Relaxed structures: CrFe2Rh

Films of CrFe2Rh with (100) faces were cut to different thicknesses. Each has the bulk's composition, and bare surfaces. Indices refer to the conventional cell of the ordered crystal (I4/mmm). On the tetragonal axes of the simpler crystal in which Cr and Rh aren't told apart, (100) is of the type {110}. The in-plane lattice was held at the bulk's, and all atoms relaxed.

The (100) surface of CrFe2Rh (I4/mmm), 3.6 Å film, spin-polarized, relaxed in PBEsol:
8
Lattice="7.2606 0 0 0 3.6068 0 0 0 14.8034" pbc="T T F"
Rh 0 1.803 6.53
Cr 3.63 1.803 6.558
Fe 1.731 0 6.728
Fe 5.529 0 6.728
Fe 1.899 1.803 8.075
Fe 5.362 1.803 8.075
Cr 0 0 8.246
Rh 3.63 0 8.274

The (100) surface of CrFe2Rh (I4/mmm), 5.4 Å film, spin-polarized, relaxed in r2SCAN (doubtful):
12
Lattice="7.4877 0 0 0 3.7219 0 0 0 16.6068" pbc="T T F"
Rh 0 1.861 6.43
Cr 3.744 1.861 6.37
Fe 1.714 0 6.571
Fe 5.774 0 6.571
Cr 0 0 8.303
Rh 3.744 0 8.303
Fe 1.81 1.861 8.303
Fe 5.678 1.861 8.303
Fe 1.714 0 10.035
Fe 5.774 0 10.035
Rh 0 1.861 10.177
Cr 3.744 1.861 10.237

The (100) surface of CrFe2Rh (I4/mmm), 7.2 Å film, spin-polarized, relaxed in PBEsol (doubtful):
16
Lattice="7.2606 0 0 0 3.6068 0 0 0 18.4102" pbc="T T F"
Rh 0 1.803 6.447
Cr 3.63 1.803 6.476
Fe 1.748 0 6.668
Fe 5.513 0 6.668
Cr 0 0 8.296
Rh 3.63 0 8.263
Fe 1.802 1.803 8.314
Fe 5.459 1.803 8.314
Fe 1.829 0 10.096
Fe 5.432 0 10.096
Rh 0 1.803 10.147
Cr 3.63 1.803 10.114
Fe 1.883 1.803 11.742
Fe 5.378 1.803 11.742
Cr 0 0 11.935
Rh 3.63 0 11.963

The (100) surface of CrFe2Rh (I4/mmm), 7.2 Å film, spin-polarized, relaxed in r2SCAN (doubtful):
16
Lattice="7.4877 0 0 0 3.7219 0 0 0 18.4102" pbc="T T F"
Cr 3.744 1.861 6.197
Rh 0 1.861 6.466
Fe 1.675 0 6.581
Fe 5.812 0 6.581
Rh 3.744 0 8.139
Fe 1.838 1.861 8.309
Fe 5.649 1.861 8.309
Cr 0 0 8.4
Cr 3.744 1.861 10.01
Fe 1.905 0 10.101
Fe 5.582 0 10.101
Rh 0 1.861 10.272
Fe 2.068 1.861 11.829
Fe 5.419 1.861 11.829
Rh 3.744 0 11.944
Cr 0 0 12.213
